Relaxed structures: LaLuAl2O6

Hydrostatic pressure was applied to LaLuAl2O6. The atoms and the lattice relaxed at each pressure.

LaLuAl2O6 (P4/mmm), unstable to distortion according to a learned potential, relaxed in r2SCAN+rVV10 (VASP):
{"group": "P4/mmm", "cell": {"a": 3.714, "c": 7.422}, "sites": [["Al", "2g", 0, 0, 0.2437], ["La", "1d", 0.5, 0.5, 0.5], ["Lu", "1c", 0.5, 0.5, 0], ["O", "1a", 0, 0, 0], ["O", "1b", 0, 0, 0.5], ["O", "4i", 0, 0.5, 0.241]]}

LaLuAl2O6 (P4/mmm), at 2.5 GPa, relaxed in r2SCAN (VASP):
{"group": "P4/mmm", "cell": {"a": 3.709, "c": 7.413}, "sites": [["Al", "2g", 0, 0, 0.2437], ["La", "1d", 0.5, 0.5, 0.5], ["Lu", "1c", 0.5, 0.5, 0], ["O", "1a", 0, 0, 0], ["O", "1b", 0, 0, 0.5], ["O", "4i", 0, 0.5, 0.241]]}

LaLuAl2O6 (P4/mmm), at 2.5 GPa, relaxed in PBEsol (VASP):
{"group": "P4/mmm", "cell": {"a": 3.702, "c": 7.395}, "sites": [["Al", "2g", 0, 0, 0.2445], ["La", "1d", 0.5, 0.5, 0.5], ["Lu", "1c", 0.5, 0.5, 0], ["O", "1a", 0, 0, 0], ["O", "1b", 0, 0, 0.5], ["O", "4i", 0, 0.5, 0.2416]]}

LaLuAl2O6 (P4/mmm), at 5 GPa, relaxed in r2SCAN (VASP):
{"group": "P4/mmm", "cell": {"a": 3.696, "c": 7.386}, "sites": [["Al", "2g", 0, 0, 0.2438], ["La", "1d", 0.5, 0.5, 0.5], ["Lu", "1c", 0.5, 0.5, 0], ["O", "1a", 0, 0, 0], ["O", "1b", 0, 0, 0.5], ["O", "4i", 0, 0.5, 0.241]]}

LaLuAl2O6 (P4/mmm), at 5 GPa, relaxed in PBEsol (VASP):
{"group": "P4/mmm", "cell": {"a": 3.689, "c": 7.368}, "sites": [["Al", "2g", 0, 0, 0.2446], ["La", "1d", 0.5, 0.5, 0.5], ["Lu", "1c", 0.5, 0.5, 0], ["O", "1a", 0, 0, 0], ["O", "1b", 0, 0, 0.5], ["O", "4i", 0, 0.5, 0.2416]]}

LaLuAl2O6 (P4/mmm), at 7.5 GPa, relaxed in r2SCAN (VASP):
{"group": "P4/mmm", "cell": {"a": 3.683, "c": 7.361}, "sites": [["Al", "2g", 0, 0, 0.2439], ["La", "1d", 0.5, 0.5, 0.5], ["Lu", "1c", 0.5, 0.5, 0], ["O", "1a", 0, 0, 0], ["O", "1b", 0, 0, 0.5], ["O", "4i", 0, 0.5, 0.241]]}

LaLuAl2O6 (P4/mmm), at 7.5 GPa, relaxed in PBEsol (VASP):
{"group": "P4/mmm", "cell": {"a": 3.676, "c": 7.342}, "sites": [["Al", "2g", 0, 0, 0.2447], ["La", "1d", 0.5, 0.5, 0.5], ["Lu", "1c", 0.5, 0.5, 0], ["O", "1a", 0, 0, 0], ["O", "1b", 0, 0, 0.5], ["O", "4i", 0, 0.5, 0.2416]]}

LaLuAl2O6 (P4/mmm), at 10 GPa, relaxed in r2SCAN (VASP):
{"group": "P4/mmm", "cell": {"a": 3.672, "c": 7.336}, "sites": [["Al", "2g", 0, 0, 0.244], ["La", "1d", 0.5, 0.5, 0.5], ["Lu", "1c", 0.5, 0.5, 0], ["O", "1a", 0, 0, 0], ["O", "1b", 0, 0, 0.5], ["O", "4i", 0, 0.5, 0.241]]}

LaLuAl2O6 (P4/mmm), at 10 GPa, relaxed in PBEsol (VASP):
{"group": "P4/mmm", "cell": {"a": 3.664, "c": 7.317}, "sites": [["Al", "2g", 0, 0, 0.2448], ["La", "1d", 0.5, 0.5, 0.5], ["Lu", "1c", 0.5, 0.5, 0], ["O", "1a", 0, 0, 0], ["O", "1b", 0, 0, 0.5], ["O", "4i", 0, 0.5, 0.2416]]}

LaLuAl2O6 (P4/mmm), at 10 GPa, relaxed in r2SCAN+rVV10 (VASP):
{"group": "P4/mmm", "cell": {"a": 3.665, "c": 7.32}, "sites": [["Al", "2g", 0, 0, 0.2443], ["La", "1d", 0.5, 0.5, 0.5], ["Lu", "1c", 0.5, 0.5, 0], ["O", "1a", 0, 0, 0], ["O", "1b", 0, 0, 0.5], ["O", "4i", 0, 0.5, 0.241]]}
